Ir2NiAg2Cu7 (Pmm2)

Ir2NiAg2Cu7 was built from Pt2NiAg2Cu7 (Pmm2; itself made from PtCu3 by substitution) by replacing Pt by Ir.

The geometry is from LDA (420 eV cutoff) under symmetry constraints. Values from the machine-learned potential MACE-MPA-0 and r2SCAN+rVV10 follow a separate relaxation.

Computing times, on virtual CPUs of a shared Intel Xeon (Granite Rapids) server
Method | k-points | One run
LDA | 9×9×3 | 2.6 min on 2 CPUs
r2SCAN+rVV10 | 9×9×3 | 2.6 min on 4 CPUs
MACE-MPA-0 | n/a | under 1 s on 1 CPU
One run is the wall time to compute the 12-atom cell from scratch, at fixed geometry with those k-points, plus any analysis of its bands, orbitals and charges, which differs between methods.

The density of states is a broadened average over interpolated bands, and can be 20% or more from the value at the Fermi level itself. The properties listed below are for a state with no moment on Ni.

Orthorhombic, Pmm2 (No. 25), with a = 3.640 Å, b = 3.678 Å, c = 10.981 Å
Ni 1a (0, 0, 0.3197)
Cu 1b (0, 1/2, 0.1594), 1d (1/2, 1/2, 0.0008), 1c (1/2, 0, 0.1600), 1c (1/2, 0, 0.5042), 1b (0, 1/2, 0.8388), 1d (1/2, 1/2, 0.6764), 1c (1/2, 0, 0.8390)
Ag 1b (0, 1/2, 0.4993), 1d (1/2, 1/2, 0.3230)
Ir 1a (0, 0, 0.9987), 1a (0, 0, 0.6806)

Property | Method and value
Formation energy (eV/atom) | LDA gives 0.176, MACE-MPA-0 gives 0.165, r2SCAN+rVV10 gives 0.182
Volume per atom (Å³) | LDA gives 12.25, MACE-MPA-0 gives 13.36, r2SCAN+rVV10 gives 12.68
Bulk modulus (GPa) | MACE-MPA-0 gives 139
Density of states within 0.4 eV of E_F (states/eV per atom) | LDA gives 0.66, r2SCAN+rVV10 gives 0.65

It has no band gap in LDA, and the states at the Fermi level are mainly Ir d and Cu d.

At 0 K, MACE-MPA-0 finds no imaginary vibration in a supercell of 48 atoms. In LDA it is unstable against its elements.